Tetragonal Fe5CoNi2 from first principles

The starting structure is a calculated one from the Alexandria database (agm005883684).

Structure relaxed by PBEsol in the program VASP. Also run on that structure: r2SCAN (VASP) and r2SCAN-L (VASP). Relaxed separately: the machine-learned potential MACE-MPA-0.

Computing times, on virtual CPUs of a shared Intel Xeon server
Method | k-points | One run
PBEsol (VASP) | 12×12×12 | not given
r2SCAN (VASP) | 12×12×12 | not given
r2SCAN-L (VASP) | 12×12×12 | not given
MACE-MPA-0 | n/a | under 1 s on 1 CPU
PBEsol+DMFT (w2dynamics) | 12×12×12 | 16 min on 16 CPUs
One run is the wall time to compute the 8-atom cell from scratch, at fixed geometry with those k-points, plus any analysis of its bands, orbitals and charges, which differs between methods. DMFT's k-points and times are for primitive cells, which can have fewer atoms, and one run covers its bands and all the iterations of its loop.

r2SCAN-L is an orbital-free form of r2SCAN, which takes the density's Laplacian in place of the kinetic energy density. The density of states is a broadened average over interpolated bands, and can be 20% or more from the value at the Fermi level itself. Bulk Fe5CoNi2 was computed with parallel spins. At its relaxed geometry under PBEsol, one antiparallel start ends about 90 meV per magnetic atom higher, and no other order was tried.

The crystal is tetragonal (I4/mmm). Its primitive cell in POSCAR format:
Fe5CoNi2
1.0
0 -3.4403 0
-3.4403 0 0
1.7201 -1.7201 -7.3775
Fe Co Ni
5 1 2
Direct
0 0 0
0.6288 0.8712 0.7424
0.3712 0.1288 0.2576
0.1288 0.3712 0.7424
0.8712 0.6288 0.2576
0.5 0.5 0
0.2501 0.7499 0.4998
0.7499 0.2501 0.5002

Property | Method and value
Formation energy (eV/atom) | PBEsol gives 0.026, MACE-MPA-0 gives 0.025
Spin moment per atom (μB) | PBEsol gives 1.90, r2SCAN gives 2.09, r2SCAN-L gives 1.98
Volume per atom (Å³) | PBEsol gives 10.91, MACE-MPA-0 gives 11.63
Density of states at E_F (states/eV per atom) | PBEsol gives 0.87, r2SCAN gives 0.54, r2SCAN-L gives 0.66

It has no band gap in PBEsol. Dynamical mean-field theory (PBEsol+DMFT in w2dynamics; U = 7.3 eV and J = 0.88 eV on Co d; U = 6.6 eV and J = 0.82 eV on Fe d; U = 8.5 eV and J = 0.93 eV on Ni d) describes the paramagnet at 600 K. Such results depend on U and J. The paramagnet is a metal whose quasiparticles are damped, so its mass enhancement is rough. It has a mass enhancement of 3.5 and unscreened d moments of up to 1.7 μB.

At 0 K, MACE-MPA-0 finds it unstable against strain. In PBEsol it is unstable against its elements.